Relaxed structures: AuSn4P2

In AuSn4P2, every Sn atom was replaced by Si, Ge, In or Pb. Each began in the structure of AuSn4P2, and the atoms and the lattice relaxed within its symmetry.

AuSn4P2 (C2/m), relaxed in PBEsol (our DFT code):
{"group": "C2/m", "cell": {"a": 14.679, "b": 3.777, "c": 6.672, "beta": 113.7}, "sites": [["Au", "2a", 0, 0, 0], ["P", "4i", 0.1957, 0.5, 0.6773], ["Sn", "4i", 0.0818, 0, 0.7082], ["Sn", "4i", 0.146, 0.5, 0.2456]]}

AuSn4P2 (C2/m), relaxed in SG4 (VASP):
{"group": "C2/m", "cell": {"a": 14.752, "b": 3.742, "c": 6.602, "beta": 114.3}, "sites": [["Au", "2a", 0, 0, 0], ["P", "4i", 0.1988, 0.5, 0.6871], ["Sn", "4i", 0.0831, 0, 0.7104], ["Sn", "4i", 0.1462, 0.5, 0.2494]]}

AuSn4P2 (C2/m), relaxed in HSE06 (our DFT code):
{"group": "C2/m", "cell": {"a": 14.6, "b": 3.791, "c": 6.793, "beta": 112.38}, "sites": [["Au", "2a", 0, 0, 0], ["P", "4i", 0.1905, 0.5, 0.6644], ["Sn", "4i", 0.0786, 0, 0.7038], ["Sn", "4i", 0.1473, 0.5, 0.2454]]}

AuSn4P2 (C2/m), relaxed in rev-vdW-DF2 (CP2K):
{"group": "C2/m", "cell": {"a": 14.996, "b": 3.899, "c": 6.833, "beta": 112.85}, "sites": [["Au", "2a", 0, 0, 0], ["P", "4i", 0.1908, 0.5, 0.6682], ["Sn", "4i", 0.0805, 0, 0.7053], ["Sn", "4i", 0.1455, 0.5, 0.2399]]}

AuSi4P2 (C2/m), relaxed in PBEsol (our DFT code):
{"group": "C2/m", "cell": {"a": 13.104, "b": 3.364, "c": 5.986, "beta": 112.84}, "sites": [["Au", "2a", 0, 0, 0], ["P", "4i", 0.1884, 0.5, 0.6654], ["Si", "4i", 0.0739, 0, 0.6877], ["Si", "4i", 0.1492, 0.5, 0.2472]]}

AuSi4P2 (C2/m), relaxed in SG4 (VASP):
{"group": "C2/m", "cell": {"a": 13.177, "b": 3.328, "c": 5.909, "beta": 113.4}, "sites": [["Au", "2a", 0, 0, 0], ["P", "4i", 0.1912, 0.5, 0.6732], ["Si", "4i", 0.0752, 0, 0.689], ["Si", "4i", 0.1503, 0.5, 0.2488]]}

AuSi4P2 (C2/m), relaxed in HSE06 (our DFT code):
{"group": "C2/m", "cell": {"a": 13.058, "b": 3.382, "c": 6.037, "beta": 111.79}, "sites": [["Au", "2a", 0, 0, 0], ["P", "4i", 0.1848, 0.5, 0.6566], ["Si", "4i", 0.0726, 0, 0.6843], ["Si", "4i", 0.1482, 0.5, 0.2466]]}

AuGe4P2 (C2/m), relaxed in PBEsol (our DFT code):
{"group": "C2/m", "cell": {"a": 13.501, "b": 3.503, "c": 6.21, "beta": 112.52}, "sites": [["Au", "2a", 0, 0, 0], ["Ge", "4i", 0.075, 0, 0.6923], ["Ge", "4i", 0.1498, 0.5, 0.245], ["P", "4i", 0.1876, 0.5, 0.6639]]}

AuGe4P2 (C2/m), relaxed in SG4 (VASP):
{"group": "C2/m", "cell": {"a": 13.54, "b": 3.474, "c": 6.148, "beta": 113.01}, "sites": [["Au", "2a", 0, 0, 0], ["Ge", "4i", 0.076, 0, 0.6935], ["Ge", "4i", 0.1506, 0.5, 0.2473], ["P", "4i", 0.1899, 0.5, 0.6708]]}

AuGe4P2 (C2/m), relaxed in HSE06 (our DFT code):
{"group": "C2/m", "cell": {"a": 13.479, "b": 3.512, "c": 6.301, "beta": 111.39}, "sites": [["Au", "2a", 0, 0, 0], ["Ge", "4i", 0.0727, 0, 0.6889], ["Ge", "4i", 0.1507, 0.5, 0.2455], ["P", "4i", 0.1832, 0.5, 0.6532]]}

AuIn4P2 (C2/m), relaxed in PBEsol (our DFT code):
{"group": "C2/m", "cell": {"a": 13.514, "b": 3.982, "c": 6.709, "beta": 115.1}, "sites": [["Au", "2a", 0, 0, 0], ["In", "4i", 0.104, 0, 0.452], ["In", "4i", 0.1443, 0.5, 0.0085], ["P", "4i", 0.2218, 0.5, 0.7085]]}

AuIn4P2 (C2/m), relaxed in SG4 (VASP):
{"group": "C2/m", "cell": {"a": 13.471, "b": 3.962, "c": 6.702, "beta": 115.46}, "sites": [["Au", "2a", 0, 0, 0], ["In", "4i", 0.103, 0, 0.4537], ["In", "4i", 0.1435, 0.5, 0.0027], ["P", "4i", 0.2243, 0.5, 0.7089]]}

AuIn4P2 (C2/m), relaxed in HSE06 (our DFT code) (doubtful: it relaxed to a cell whose proportions differ from the given one's by over 8%):
{"group": "C2/m", "cell": {"a": 14.903, "b": 3.925, "c": 6.718, "beta": 115.58}, "sites": [["Au", "2a", 0, 0, 0], ["In", "4i", 0.1314, 0, 0.8268], ["In", "4i", 0.1352, 0.5, 0.2759], ["P", "4i", 0.2133, 0.5, 0.713]]}

AuPb4P2 (C2/m), relaxed in PBEsol (our DFT code):
{"group": "C2/m", "cell": {"a": 15.471, "b": 3.94, "c": 6.76, "beta": 113.87}, "sites": [["Au", "2a", 0, 0, 0], ["P", "4i", 0.2016, 0.5, 0.6872], ["Pb", "4i", 0.0891, 0, 0.7149], ["Pb", "4i", 0.1487, 0.5, 0.2423]]}

AuPb4P2 (C2/m), relaxed in HSE06 (our DFT code):
{"group": "C2/m", "cell": {"a": 15.462, "b": 3.924, "c": 6.927, "beta": 111.59}, "sites": [["Au", "2a", 0, 0, 0], ["P", "4i", 0.1927, 0.5, 0.6659], ["Pb", "4i", 0.0831, 0, 0.7069], ["Pb", "4i", 0.1534, 0.5, 0.2397]]}

AuPb4P2 (C2/m), relaxed in rev-vdW-DF2 (CP2K):
{"group": "C2/m", "cell": {"a": 15.818, "b": 4.064, "c": 6.998, "beta": 113.44}, "sites": [["Au", "2a", 0, 0, 0], ["P", "4i", 0.1975, 0.5, 0.6763], ["Pb", "4i", 0.0877, 0, 0.7127], ["Pb", "4i", 0.1496, 0.5, 0.2395]]}

AuIn4P2 (C2/m), held on the lattice of AuSn4P2, relaxed in r2SCAN (our DFT code):
{"group": "C2/m", "cell": {"a": 14.657, "b": 3.818, "c": 6.767, "beta": 112.8}, "sites": [["Au", "2a", 0, 0, 0], ["In", "4i", 0.0908, 0, 0.7213], ["In", "4i", 0.1477, 0.5, 0.252], ["P", "4i", 0.2003, 0.5, 0.6744]]}

AuIn4P2 (C2/m), held on the lattice of AuSn4P2, relaxed in PBEsol (our DFT code):
{"group": "C2/m", "cell": {"a": 14.678, "b": 3.777, "c": 6.672, "beta": 113.71}, "sites": [["Au", "2a", 0, 0, 0], ["In", "4i", 0.0924, 0, 0.7255], ["In", "4i", 0.1476, 0.5, 0.2513], ["P", "4i", 0.2032, 0.5, 0.6806]]}

AuIn4P2 (C2/m), held on the lattice of AuSn4P2, relaxed in SG4 (VASP):
{"group": "C2/m", "cell": {"a": 14.752, "b": 3.743, "c": 6.602, "beta": 114.32}, "sites": [["Au", "2a", 0, 0, 0], ["In", "4i", 0.0948, 0, 0.7304], ["In", "4i", 0.147, 0.5, 0.2569], ["P", "4i", 0.2071, 0.5, 0.6916]]}

AuIn4P2 (C2/m), held on the lattice of AuSn4P2, relaxed in HSE06 (our DFT code):
{"group": "C2/m", "cell": {"a": 14.602, "b": 3.791, "c": 6.793, "beta": 112.42}, "sites": [["Au", "2a", 0, 0, 0], ["In", "4i", 0.0941, 0, 0.7302], ["In", "4i", 0.1466, 0.5, 0.2542], ["P", "4i", 0.2003, 0.5, 0.6714]]}
